Relaxed structures: LaPdCu2

In LaPdCu2, every Cu atom was replaced by Zn, Ag or Au. Each began in the structure of LaPdCu2, and the atoms and the lattice relaxed within its symmetry.

LaPdCu2 (R3m), relaxed in optB88-vdW (VASP):
{"group": "R3m", "cell": {"a": 4.299, "c": 14.675}, "sites": [["Cu", "3a", 0, 0, 0.2016], ["Cu", "3a", 0, 0, 0.506], ["La", "3a", 0, 0, 0.9972], ["Pd", "3a", 0, 0, 0.7878]]}

LaPdCu2 (R3m), relaxed in r2SCAN+D3(BJ)-ATM (our DFT code):
{"group": "R3m", "cell": {"a": 4.246, "c": 14.659}, "sites": [["Cu", "3a", 0, 0, 0.4937], ["Cu", "3a", 0, 0, 0.8012], ["La", "3a", 0, 0, 0.0031], ["Pd", "3a", 0, 0, 0.2095]]}

LaPdCu2 (R3m), relaxed in AM05 (SIESTA):
{"group": "R3m", "cell": {"a": 4.233, "c": 14.412}, "sites": [["Cu", "3a", 0, 0, 0.495], ["Cu", "3a", 0, 0, 0.8003], ["La", "3a", 0, 0, 0.0032], ["Pd", "3a", 0, 0, 0.209]]}

LaPdZn2 (R3m), relaxed in PBEsol (our DFT code):
{"group": "R3m", "cell": {"a": 4.406, "c": 14.604}, "sites": [["La", "3a", 0, 0, 0.001], ["Pd", "3a", 0, 0, 0.803], ["Zn", "3a", 0, 0, 0.2056], ["Zn", "3a", 0, 0, 0.4829]]}

LaPdZn2 (R3m), relaxed in optB88-vdW (VASP):
{"group": "R3m", "cell": {"a": 4.486, "c": 14.686}, "sites": [["La", "3a", 0, 0, 0.9983], ["Pd", "3a", 0, 0, 0.2002], ["Zn", "3a", 0, 0, 0.5189], ["Zn", "3a", 0, 0, 0.7901]]}

LaPdZn2 (R3m), relaxed in r2SCAN+D3(BJ)-ATM (our DFT code):
{"group": "R3m", "cell": {"a": 4.424, "c": 14.81}, "sites": [["La", "3a", 0, 0, 0.9983], ["Pd", "3a", 0, 0, 0.1937], ["Zn", "3a", 0, 0, 0.5211], ["Zn", "3a", 0, 0, 0.7944]]}

LaPdZn2 (R3m), relaxed in HSE06 (our DFT code):
{"group": "R3m", "cell": {"a": 4.491, "c": 14.809}, "sites": [["La", "3a", 0, 0, 0.9984], ["Pd", "3a", 0, 0, 0.1937], ["Zn", "3a", 0, 0, 0.5213], ["Zn", "3a", 0, 0, 0.7941]]}

LaPdZn2 (R3m), relaxed in AM05 (SIESTA):
{"group": "R3m", "cell": {"a": 4.389, "c": 14.396}, "sites": [["La", "3a", 0, 0, 0.0001], ["Pd", "3a", 0, 0, 0.2007], ["Zn", "3a", 0, 0, 0.5126], ["Zn", "3a", 0, 0, 0.7942]]}

LaPdAg2 (R3m), relaxed in PBEsol (our DFT code):
{"group": "R3m", "cell": {"a": 4.607, "c": 14.103}, "sites": [["Ag", "3a", 0, 0, 0.214], ["Ag", "3a", 0, 0, 0.4916], ["La", "3a", 0, 0, 0.0006], ["Pd", "3a", 0, 0, 0.7863]]}

LaPdAg2 (R3m), relaxed in optB88-vdW (VASP):
{"group": "R3m", "cell": {"a": 4.684, "c": 14.204}, "sites": [["Ag", "3a", 0, 0, 0.2176], ["Ag", "3a", 0, 0, 0.4925], ["La", "3a", 0, 0, 0.0008], ["Pd", "3a", 0, 0, 0.7815]]}

LaPdAg2 (R3m), relaxed in r2SCAN+D3(BJ)-ATM (our DFT code):
{"group": "R3m", "cell": {"a": 4.634, "c": 14.28}, "sites": [["Ag", "3a", 0, 0, 0.2146], ["Ag", "3a", 0, 0, 0.492], ["La", "3a", 0, 0, 0.0009], ["Pd", "3a", 0, 0, 0.785]]}

LaPdAg2 (R3m), relaxed in HSE06 (our DFT code):
{"group": "R3m", "cell": {"a": 4.698, "c": 14.302}, "sites": [["Ag", "3a", 0, 0, 0.2143], ["Ag", "3a", 0, 0, 0.4912], ["La", "3a", 0, 0, 0.0008], ["Pd", "3a", 0, 0, 0.7862]]}

LaPdAg2 (R3m), relaxed in AM05 (SIESTA):
{"group": "R3m", "cell": {"a": 4.602, "c": 14.125}, "sites": [["Ag", "3a", 0, 0, 0.2139], ["Ag", "3a", 0, 0, 0.4914], ["La", "3a", 0, 0, 0.0005], ["Pd", "3a", 0, 0, 0.7868]]}

LaPdAu2 (R3m), relaxed in PBEsol (our DFT code):
{"group": "R3m", "cell": {"a": 4.623, "c": 13.905}, "sites": [["Au", "3a", 0, 0, 0.5206], ["Au", "3a", 0, 0, 0.7805], ["La", "3a", 0, 0, 0.9983], ["Pd", "3a", 0, 0, 0.2081]]}

LaPdAu2 (R3m), relaxed in optB88-vdW (VASP):
{"group": "R3m", "cell": {"a": 4.715, "c": 13.966}, "sites": [["Au", "3a", 0, 0, 0.2249], ["Au", "3a", 0, 0, 0.4763], ["La", "3a", 0, 0, 0.0026], ["Pd", "3a", 0, 0, 0.7887]]}

LaPdAu2 (R3m), relaxed in r2SCAN+D3(BJ)-ATM (our DFT code):
{"group": "R3m", "cell": {"a": 4.655, "c": 14.052}, "sites": [["Au", "3a", 0, 0, 0.5232], ["Au", "3a", 0, 0, 0.7787], ["La", "3a", 0, 0, 0.9978], ["Pd", "3a", 0, 0, 0.2078]]}

LaPdAu2 (R3m), relaxed in HSE06 (our DFT code):
{"group": "R3m", "cell": {"a": 4.691, "c": 14.041}, "sites": [["Au", "3a", 0, 0, 0.5194], ["Au", "3a", 0, 0, 0.7804], ["La", "3a", 0, 0, 0.9985], ["Pd", "3a", 0, 0, 0.2092]]}

LaPdAu2 (R3m), relaxed in AM05 (SIESTA):
{"group": "R3m", "cell": {"a": 4.626, "c": 13.749}, "sites": [["Au", "3a", 0, 0, 0.521], ["Au", "3a", 0, 0, 0.7786], ["La", "3a", 0, 0, 0.998], ["Pd", "3a", 0, 0, 0.2099]]}

LaPdAg2 (R3m), held on the lattice of LaPdCu2, relaxed in r2SCAN (our DFT code):
{"group": "R3m", "cell": {"a": 4.263, "c": 14.742}, "sites": [["Ag", "3a", 0, 0, 0.5025], ["Ag", "3a", 0, 0, 0.7814], ["La", "3a", 0, 0, 0.9974], ["Pd", "3a", 0, 0, 0.2262]]}

LaPdAg2 (R3m), held on the lattice of LaPdCu2, relaxed in PBEsol (our DFT code):
{"group": "R3m", "cell": {"a": 4.233, "c": 14.478}, "sites": [["Ag", "3a", 0, 0, 0.5027], ["Ag", "3a", 0, 0, 0.781], ["La", "3a", 0, 0, 0.9977], ["Pd", "3a", 0, 0, 0.2262]]}

LaPdAg2 (R3m), held on the lattice of LaPdCu2, relaxed in optB88-vdW (VASP):
{"group": "R3m", "cell": {"a": 4.3, "c": 14.673}, "sites": [["Ag", "3a", 0, 0, 0.5025], ["Ag", "3a", 0, 0, 0.7799], ["La", "3a", 0, 0, 0.9977], ["Pd", "3a", 0, 0, 0.2274]]}

LaPdAg2 (R3m), held on the lattice of LaPdCu2, relaxed in r2SCAN+D3(BJ)-ATM (our DFT code):
{"group": "R3m", "cell": {"a": 4.246, "c": 14.659}, "sites": [["Ag", "3a", 0, 0, 0.5024], ["Ag", "3a", 0, 0, 0.7808], ["La", "3a", 0, 0, 0.9975], ["Pd", "3a", 0, 0, 0.2268]]}

LaPdAg2 (R3m), held on the lattice of LaPdCu2, relaxed in HSE06 (our DFT code):
{"group": "R3m", "cell": {"a": 4.331, "c": 14.613}, "sites": [["Ag", "3a", 0, 0, 0.503], ["Ag", "3a", 0, 0, 0.7825], ["La", "3a", 0, 0, 0.9974], ["Pd", "3a", 0, 0, 0.2245]]}

LaPdAg2 (R3m), held on the lattice of LaPdCu2, relaxed in AM05 (SIESTA):
{"group": "R3m", "cell": {"a": 4.233, "c": 14.413}, "sites": [["Ag", "3a", 0, 0, 0.5034], ["Ag", "3a", 0, 0, 0.7809], ["La", "3a", 0, 0, 0.998], ["Pd", "3a", 0, 0, 0.2252]]}
